Crystal record: Ag7Tl (Fm-3m)

This crystal was derived from Ag7In (Fm-3m) by replacing In by Tl.

Method
The geometry is from r2SCAN (our DFT code, 500 eV cutoff) under symmetry constraints. Single-point runs followed with RPA@r2SCAN (VASP). Values from the hybrid HSE06 (our DFT code) and PBEsol (our DFT code) follow a separate relaxation.

Computing times, on virtual CPUs of a shared AMD EPYC server
Method | k-points | One run
r2SCAN (our DFT code) | 8×8×8 | 35 s on 1 CPU
r2SCAN (VASP) | 8×8×8 | not given
PBEsol (our DFT code) | 8×8×8 | 26 s on 1 CPU
r2SCAN+rVV10 (our DFT code) | 8×8×8 | 25 s on 1 CPU
SCAN+rVV10 (VASP) | 8×8×8 | not given
N12-SX (VASP) | 6×6×6 | not given
HSE06 (our DFT code) | 7×7×7 | 96 s on 8 CPUs
RPA@r2SCAN (VASP) | n/a | not given
One run is the wall time to compute the 8-atom cell from scratch, at fixed geometry with those k-points, plus any analysis of its bands, orbitals and charges, which differs between methods. N12-SX (VASP) takes its exact exchange from every second k-point along each axis. The RPA's time for a cell covers about twenty starts of its program, on the primitive cell and several k-meshes, which count as one run.

r2SCAN: This metal's shear constants change too much with the k-mesh or smearing to give. The RPA's numerical error is about 5 meV per atom in a crystal with a clear gap and 15 in one without, or at times three times that, so it doesn't resolve smaller differences. HSE06 tends to make a metal's bands too wide and its moments too large, so a GGA is often nearer to measurement. The density of states is a broadened average over interpolated bands, and can be 20% or more from the value at the Fermi level itself. A review of the runs doubts the density of states, as the k-mesh, or the interpolation on it, may be too coarse.

Properties
Property | r2SCAN | HSE06 | PBEsol | RPA@r2SCAN
Formation energy (eV/atom) | 0.051 | 0.031 | 0.042 | 0.019
Volume per atom (Å³) | 18.19 | 18.55 | 17.50 | n/a
Bulk modulus (GPa) | 92 | 81 | 108 | n/a
Density of states at E_F (states/eV per atom) | 0.21 | 0.18 | 0.22 | n/a
Highest phonon at Γ (cm⁻¹) | n/a | 149 | 165 | n/a

It has no band gap in r2SCAN. It has none in N12-SX or HSE06 either.

Stability
At 0 K, PBEsol finds no imaginary vibration at the zone centre. In r2SCAN it is unstable against its elements.

Structure
The crystal is cubic (Fm-3m). Its primitive cell in POSCAR format:
Ag7Tl
1.0
0 4.1744 4.1744
4.1744 0 4.1744
4.1744 4.1744 0
Ag Tl
7 1
Direct
0 0 0
0.5 0 0
0.5 0 0.5
0 0.5 0.5
0 0.5 0
0.5 0.5 0
0 0 0.5
0.5 0.5 0.5